Crystal record: LaCr9Si4 (I4/mcm)

The starting structure is that of LaFe9Si4 (I4/mcm), with Fe replaced by Cr.

Method
VASP relaxed the atoms and the lattice in PBE, with PBE PAW potentials (Si, Cr_pv, La), a 520 eV cutoff, Gaussian smearing of 0.1 eV and 5×5×5 k-points along the computed cell's own vectors. The spins are collinear and spin–orbit coupling is left out, so no moment has an orbital part. An atom's moment is the part within a sphere round it, so the atoms' moments needn't add up to the cell's.

Computing times, on virtual CPUs of a shared Intel Xeon server
Method | k-points | Work | Runs | Total CPU time
PBE (VASP) | 5×5×5 | 1 cell of 28 atoms, relaxed | 3 | 5.8 h
A total includes any relaxation, mostly from another method's geometry, and further runs for band edges, spin states, other properties or references, whose cells and meshes can differ.

The PBE formation energy is against the pure elements, each relaxed by the same method, and has no fitted corrections. In a test on known compounds, such values lay typically 0.05 eV per atom from measured enthalpies, and over 0.18 in one case of ten. It doesn't show whether the crystal is stable against other compounds.

Structure
The crystal is tetragonal (I4/mcm). Its 28-atom cell in fractional coordinates:
a, b, c = 8.216, 8.216, 8.216 Å; α, β, γ = 121.38°, 121.38°, 87.63°
Si 0.4419 0.3085 0.5
Si 0.1915 0.0581 0.5
Si 0.0581 0.5581 0.8666
Si 0.6915 0.1915 0.1334
Si 0.8085 0.9419 0.5
Si 0.3085 0.8085 0.8666
Si 0.5581 0.6915 0.5
Si 0.9419 0.4419 0.1334
Cr 0.6949 0.5599 0.2547
Cr 0.4354 0.9354 0.7178
Cr 0.5 0 0.5
Cr 0.7175 0.4354 0.5
Cr 0.0646 0.7825 0.5
Cr 0.1949 0.9401 0.135
Cr 0.5646 0.0646 0.2822
Cr 0.3051 0.4401 0.7453
Cr 0.7825 0.2825 0.7178
Cr 0.9401 0.8051 0.7453
Cr 0.9354 0.2175 0.5
Cr 0.0599 0.1949 0.2547
Cr 0.8051 0.0599 0.865
Cr 0.5599 0.3051 0.865
Cr 0 0.5 0.5
Cr 0.2175 0.7175 0.2822
Cr 0.2825 0.5646 0.5
Cr 0.4401 0.6949 0.135
La 0.25 0.25 0
La 0.75 0.75 0

Spin moments in μB, in the same order of atoms:
PBE: 0.00 0.00 0.00 0.00 0.00 0.00 0.00 0.00 0.00 0.00 0.00 0.00 0.00 0.00 0.00 0.00 0.00 0.00 0.00 0.00 0.00 0.00 0.00 0.00 0.00 0.00 0.00 0.00

Results
Property | Method and value
Net spin moment of the 28-atom cell | PBE gives 0.00 μB
Formation energy | PBE gives −0.207 eV/atom
Volume | PBE gives 13.70 Å³ per atom

In PBE the state given has no atom with a moment of 0.1 μB or more, and no gap or one of under 0.1 eV. Its spins started with sizes of 3 μB on Cr. The crystal was relaxed from a start with parallel spins. No antiparallel start was tried, and one might keep its moments. The relaxation kept the symmetry of the atoms and their starting spins. Any distortions of under 0.02 Å were then averaged out.